Relaxed structures: Mg3SnSe4

Films of Mg3SnSe4 with (100) faces were cut to different thicknesses. Each has the bulk's composition, and bare surfaces. The in-plane lattice was held at the bulk's, and all atoms relaxed.

Mg3SnSe4 (I-42m), relaxed in r2SCAN+D3(BJ):
{"group": "I-42m", "cell": {"a": 6.154, "c": 12.074}, "sites": [["Mg", "2a", 0, 0, 0], ["Mg", "4d", 0, 0.5, 0.25], ["Se", "8i", 0.2258, 0.2258, 0.1359], ["Sn", "2b", 0, 0, 0.5]]}

The (100) surface of Mg3SnSe4 (I-42m), 6.1 Å film, relaxed in r2SCAN:
16
Lattice="6.1745 0 0 0 12.1517 0 0 0 18.8766" pbc="T T F"
Sn 3.087 0 7.38
Se 3.832 3.667 7.466
Se 2.342 8.484 7.466
Mg 3.087 6.076 7.785
Mg 5.784 3.231 9.107
Mg 0.391 8.921 9.107
Se 4.531 0.944 9.354
Se 1.643 11.208 9.354
Se 1.444 5.132 9.522
Se 4.73 7.019 9.522
Mg 2.697 2.845 9.77
Mg 3.478 9.307 9.77
Mg 0 0 11.091
Se 0.745 2.408 11.411
Se 5.429 9.743 11.411
Sn 0 6.076 11.497

The (100) surface of Mg3SnSe4 (I-42m), 6.1 Å film, relaxed in PBEsol:
16
Lattice="6.1463 0 0 0 12.14 0 0 0 18.8766" pbc="T T F"
Sn 3.073 0 7.346
Se 3.733 3.618 7.46
Se 2.413 8.522 7.46
Mg 3.073 6.07 7.776
Mg 5.706 3.297 9.11
Mg 0.441 8.843 9.11
Se 4.536 0.93 9.321
Se 1.611 11.21 9.321
Se 1.462 5.14 9.555
Se 4.684 7 9.555
Mg 2.633 2.773 9.766
Mg 3.514 9.367 9.766
Mg 0 0 11.101
Se 0.66 2.452 11.417
Se 5.487 9.688 11.417
Sn 0 6.07 11.53

The (100) surface of Mg3SnSe4 (I-42m), 6.1 Å film, relaxed in r2SCAN+D3(BJ):
16
Lattice="6.1562 0 0 0 12.0708 0 0 0 18.8766" pbc="T T F"
Sn 3.078 0 7.375
Se 3.814 3.624 7.453
Se 2.342 8.447 7.453
Mg 3.078 6.035 7.765
Mg 5.771 3.209 9.094
Mg 0.385 8.862 9.094
Se 4.525 0.927 9.363
Se 1.631 11.143 9.363
Se 1.447 5.108 9.514
Se 4.71 6.963 9.514
Mg 2.693 2.827 9.782
Mg 3.463 9.244 9.782
Mg 0 0 11.112
Se 0.736 2.411 11.424
Se 5.42 9.66 11.424
Sn 0 6.035 11.501

The (100) surface of Mg3SnSe4 (I-42m), 9.2 Å film, relaxed in r2SCAN:
24
Lattice="6.1745 0 0 0 12.1517 0 0 0 21.9506" pbc="T T F"
Se 4.168 4.093 6.551
Se 2.007 8.059 6.551
Mg 3.087 6.076 7.567
Sn 3.087 0 7.818
Mg 5.781 3.407 8.171
Mg 0.394 8.745 8.171
Se 1.62 4.456 9.375
Se 4.554 7.695 9.375
Se 4.65 1.455 9.548
Se 1.525 10.696 9.548
Mg 0 0 10.975
Mg 3.087 2.996 10.975
Sn 0 6.076 10.975
Mg 3.087 9.156 10.975
Se 1.525 1.455 12.403
Se 4.65 10.696 12.403
Se 4.554 4.456 12.576
Se 1.62 7.695 12.576
Mg 0.394 3.407 13.78
Mg 5.781 8.745 13.78
Sn 3.087 0 14.133
Mg 3.087 6.076 14.383
Se 2.007 4.093 15.4
Se 4.168 8.059 15.4

The (100) surface of Mg3SnSe4 (I-42m), 9.2 Å film, relaxed in PBEsol:
24
Lattice="6.1463 0 0 0 12.14 0 0 0 21.9506" pbc="T T F"
Se 3.993 3.97 6.644
Se 2.153 8.17 6.644
Mg 3.073 6.07 7.588
Sn 3.073 0 7.861
Mg 5.737 3.396 8.198
Mg 0.409 8.744 8.198
Se 1.598 4.516 9.372
Se 4.548 7.624 9.372
Se 4.628 1.471 9.579
Se 1.518 10.669 9.579
Mg 0 0 10.975
Mg 3.073 3.019 10.975
Sn 0 6.07 10.975
Mg 3.073 9.121 10.975
Se 1.518 1.471 12.372
Se 4.628 10.669 12.372
Se 4.548 4.516 12.578
Se 1.598 7.624 12.578
Mg 0.409 3.396 13.752
Mg 5.737 8.744 13.752
Sn 3.073 0 14.09
Mg 3.073 6.07 14.363
Se 2.153 3.97 15.307
Se 3.993 8.17 15.307

The (100) surface of Mg3SnSe4 (I-42m), 9.2 Å film, relaxed in r2SCAN+D3(BJ):
24
Lattice="6.1562 0 0 0 12.0708 0 0 0 21.9506" pbc="T T F"
Se 4.14 4.044 6.566
Se 2.017 8.027 6.566
Mg 3.078 6.035 7.581
Sn 3.078 0 7.817
Mg 5.771 3.375 8.174
Mg 0.385 8.696 8.174
Se 1.616 4.437 9.378
Se 4.54 7.634 9.378
Se 4.637 1.448 9.555
Se 1.519 10.623 9.555
Mg 0 0 10.975
Mg 3.078 2.977 10.975
Sn 0 6.035 10.975
Mg 3.078 9.094 10.975
Se 1.519 1.448 12.395
Se 4.637 10.623 12.395
Se 4.54 4.437 12.572
Se 1.616 7.634 12.572
Mg 0.385 3.375 13.777
Mg 5.771 8.696 13.777
Sn 3.078 0 14.134
Mg 3.078 6.035 14.37
Se 2.017 4.044 15.384
Se 4.14 8.027 15.384

The (100) surface of Mg3SnSe4 (I-42m), 12.3 Å film, relaxed in r2SCAN:
32
Lattice="6.1745 0 0 0 12.1517 0 0 0 25.0247" pbc="T T F"
Se 3.805 3.852 6.771
Se 2.37 8.3 6.771
Mg 3.087 6.076 7.658
Sn 3.087 0 7.82
Mg 5.466 3.447 8.458
Mg 0.708 8.704 8.458
Se 1.315 4.652 9.447
Se 4.859 7.5 9.447
Se 4.46 1.33 9.729
Se 1.715 10.822 9.729
Mg 2.599 2.957 10.916
Mg 3.576 9.195 10.916
Mg 0 0 11.206
Sn 0 6.076 11.425
Se 4.104 4.235 12.467
Se 2.07 7.917 12.467
Se 1.017 1.841 12.557
Se 5.157 10.311 12.557
Sn 3.087 0 13.599
Mg 3.087 6.076 13.819
Mg 5.686 3.119 14.109
Mg 0.488 9.033 14.109
Se 1.373 4.746 15.296
Se 4.802 7.406 15.296
Se 4.403 1.424 15.578
Se 1.772 10.727 15.578
Mg 2.379 2.628 16.566
Mg 3.795 9.523 16.566
Sn 0 6.076 17.205
Mg 0 0 17.366
Se 0.717 2.224 18.254
Se 5.457 9.928 18.254

The (100) surface of Mg3SnSe4 (I-42m), 12.3 Å film, relaxed in PBEsol:
32
Lattice="6.1463 0 0 0 12.14 0 0 0 25.0247" pbc="T T F"
Se 3.618 3.735 7.126
Se 2.529 8.405 7.126
Sn 3.073 0 7.922
Mg 3.073 6.07 7.921
Mg 5.368 3.464 8.779
Mg 0.778 8.676 8.779
Se 1.263 4.72 9.615
Se 4.884 7.42 9.615
Se 4.466 1.233 9.872
Se 1.68 10.907 9.872
Mg 2.538 2.865 10.86
Mg 3.608 9.275 10.86
Mg 0 0 11.444
Sn 0 6.07 11.643
Se 4.103 4.157 12.339
Se 2.044 7.983 12.339
Se 1.03 1.913 12.685
Se 5.117 10.227 12.685
Sn 3.073 0 13.382
Mg 3.073 6.07 13.581
Mg 5.611 3.205 14.165
Mg 0.535 8.935 14.165
Se 1.393 4.837 15.152
Se 4.754 7.303 15.152
Se 4.336 1.35 15.41
Se 1.811 10.79 15.41
Mg 2.295 2.606 16.245
Mg 3.851 9.534 16.245
Mg 0 0 17.104
Sn 0 6.07 17.102
Se 0.544 2.335 17.899
Se 5.602 9.805 17.899

The (100) surface of Mg3SnSe4 (I-42m), 12.3 Å film, relaxed in r2SCAN+D3(BJ):
32
Lattice="6.1562 0 0 0 12.0708 0 0 0 25.0247" pbc="T T F"
Se 3.763 3.797 6.847
Se 2.393 8.274 6.847
Mg 3.078 6.035 7.735
Sn 3.078 0 7.832
Mg 5.45 3.421 8.518
Mg 0.706 8.65 8.518
Se 1.306 4.638 9.491
Se 4.85 7.433 9.491
Se 4.455 1.299 9.76
Se 1.701 10.772 9.76
Mg 2.588 2.912 10.908
Mg 3.568 9.159 10.908
Mg 0 0 11.25
Sn 0 6.035 11.481
Se 4.089 4.188 12.446
Se 2.067 7.883 12.446
Se 1.011 1.848 12.578
Se 5.145 10.223 12.578
Sn 3.078 0 13.543
Mg 3.078 6.035 13.775
Mg 5.666 3.124 14.117
Mg 0.49 8.947 14.117
Se 1.377 4.736 15.265
Se 4.779 7.334 15.265
Se 4.384 1.398 15.533
Se 1.772 10.673 15.533
Mg 2.372 2.614 16.507
Mg 3.784 9.457 16.507
Sn 0 6.035 17.192
Mg 0 0 17.29
Se 0.685 2.238 18.178
Se 5.471 9.833 18.178

The (100) surface of Mg3SnSe4 (I-42m), 15.4 Å film, relaxed in r2SCAN:
40
Lattice="6.1745 0 0 0 12.1517 0 0 0 28.0987" pbc="T T F"
Se 3.991 3.956 6.567
Se 2.184 8.195 6.567
Mg 3.087 6.076 7.532
Sn 3.087 0 7.762
Mg 5.632 3.461 8.241
Mg 0.542 8.691 8.241
Se 1.478 4.585 9.353
Se 4.697 7.567 9.353
Se 4.545 1.41 9.574
Se 1.63 10.742 9.574
Mg 2.876 3.042 10.921
Mg 3.299 9.11 10.921
Mg 0 0 11.01
Sn 0 6.076 11.217
Se 1.335 1.627 12.391
Se 4.84 10.525 12.391
Se 4.338 4.279 12.64
Se 1.837 7.873 12.64
Sn 3.087 0 14.049
Mg 0 3.069 14.049
Mg 3.087 6.076 14.049
Mg 0 9.083 14.049
Se 1.837 4.279 15.458
Se 4.338 7.873 15.458
Se 4.84 1.627 15.708
Se 1.335 10.525 15.708
Sn 0 6.076 16.882
Mg 0 0 17.089
Mg 3.299 3.042 17.178
Mg 2.876 9.11 17.178
Se 1.63 1.41 18.524
Se 4.545 10.742 18.524
Se 4.697 4.585 18.746
Se 1.478 7.567 18.746
Mg 0.542 3.461 19.857
Mg 5.632 8.691 19.857
Sn 3.087 0 20.337
Mg 3.087 6.076 20.567
Se 2.184 3.956 21.532
Se 3.991 8.195 21.532

The (100) surface of Mg3SnSe4 (I-42m), 15.4 Å film, relaxed in PBEsol:
40
Lattice="6.1463 0 0 0 12.14 0 0 0 28.0987" pbc="T T F"
Se 3.828 3.858 6.715
Se 2.318 8.282 6.715
Mg 3.073 6.07 7.622
Sn 3.073 0 7.81
Mg 5.573 3.463 8.335
Mg 0.573 8.677 8.335
Se 1.44 4.641 9.407
Se 4.706 7.499 9.407
Se 4.529 1.397 9.634
Se 1.618 10.743 9.634
Mg 2.851 3.039 10.901
Mg 3.295 9.101 10.901
Mg 0 0 11.072
Sn 0 6.07 11.306
Se 1.349 1.638 12.422
Se 4.797 10.502 12.422
Se 4.3 4.275 12.637
Se 1.846 7.865 12.637
Sn 3.073 0 14.049
Mg 0 3.089 14.049
Mg 3.073 6.07 14.049
Mg 0 9.051 14.049
Se 1.846 4.275 15.461
Se 4.3 7.865 15.461
Se 4.797 1.638 15.677
Se 1.349 10.502 15.677
Sn 0 6.07 16.793
Mg 0 0 17.027
Mg 3.295 3.039 17.198
Mg 2.851 9.101 17.198
Se 1.618 1.397 18.464
Se 4.529 10.743 18.464
Se 4.706 4.641 18.692
Se 1.44 7.499 18.692
Mg 0.573 3.463 19.764
Mg 5.573 8.677 19.764
Sn 3.073 0 20.289
Mg 3.073 6.07 20.476
Se 2.318 3.858 21.383
Se 3.828 8.282 21.383

The (100) surface of Mg3SnSe4 (I-42m), 15.4 Å film, relaxed in r2SCAN+D3(BJ):
40
Lattice="6.1562 0 0 0 12.0708 0 0 0 28.0987" pbc="T T F"
Se 3.95 3.901 6.614
Se 2.206 8.17 6.614
Mg 3.078 6.035 7.576
Sn 3.078 0 7.768
Mg 5.615 3.436 8.274
Mg 0.541 8.635 8.274
Se 1.466 4.575 9.382
Se 4.69 7.495 9.382
Se 4.531 1.395 9.596
Se 1.625 10.676 9.596
Mg 2.866 3.019 10.921
Mg 3.29 9.052 10.921
Mg 0 0 11.025
Sn 0 6.035 11.262
Se 1.323 1.628 12.392
Se 4.833 10.443 12.392
Se 4.312 4.239 12.647
Se 1.844 7.832 12.647
Sn 3.078 0 14.049
Mg 0 3.058 14.049
Mg 3.078 6.035 14.049
Mg 0 9.013 14.049
Se 1.844 4.239 15.451
Se 4.312 7.832 15.451
Se 4.833 1.628 15.706
Se 1.323 10.443 15.706
Sn 0 6.035 16.837
Mg 0 0 17.073
Mg 3.29 3.019 17.177
Mg 2.866 9.052 17.177
Se 1.625 1.395 18.503
Se 4.531 10.676 18.503
Se 4.69 4.575 18.717
Se 1.466 7.495 18.717
Mg 0.541 3.436 19.824
Mg 5.615 8.635 19.824
Sn 3.078 0 20.33
Mg 3.078 6.035 20.523
Se 2.206 3.901 21.485
Se 3.95 8.17 21.485
